FeNiBP (Pm)

The starting structure is that of FeB (Pnma), with 1/2 of the B replaced by P and 1/2 of the Fe replaced by Ni in one ordered arrangement.

Structure relaxed by PBEsol in the program VASP. Also run on that structure: r2SCAN (Quantum ESPRESSO).

Computing times, on virtual CPUs of a shared server
Method | k-points | One run
PBEsol (VASP) | 9×11×6 | not given
r2SCAN (Quantum ESPRESSO) | 9×11×6 | 6.5 min on 16 CPUs
One run is the wall time to compute the 8-atom cell from scratch, at fixed geometry with those k-points, plus any analysis of its bands, orbitals and charges, which differs between methods.

A machine-learned potential finds that this structure, once disturbed, distorts and gains at least 92 meV per atom. The density of states is a broadened average over interpolated bands, and can be 20% or more from the value at the Fermi level itself. The properties listed below are for a state with no moment on Fe or Ni. The formation energy's elemental references include orthorhombic P.

Monoclinic, Pm (No. 6), with a = 4.091 Å, b = 3.219 Å, c = 5.742 Å, β = 92.7°
B 1b (0.842, 1/2, 0.042), 1b (0.634, 1/2, 0.547)
P 1a (0.143, 0, 0.965), 1a (0.379, 0, 0.461)
Fe 1b (0.395, 1/2, 0.178), 1a (0.628, 0, 0.824)
Ni 1a (0.882, 0, 0.317), 1b (0.097, 1/2, 2/3)

Formation energy (eV/atom): PBEsol gives −0.192
Volume per atom (Å³): PBEsol gives 9.44
Density of states at E_F (states/eV per atom): PBEsol gives 0.59, r2SCAN gives 0.51

It has no band gap in PBEsol, and the states at the Fermi level are mainly Fe d and Ni d. The machine-learned potential SevenNet-0 has no result, as it relaxes the crystal to another structure.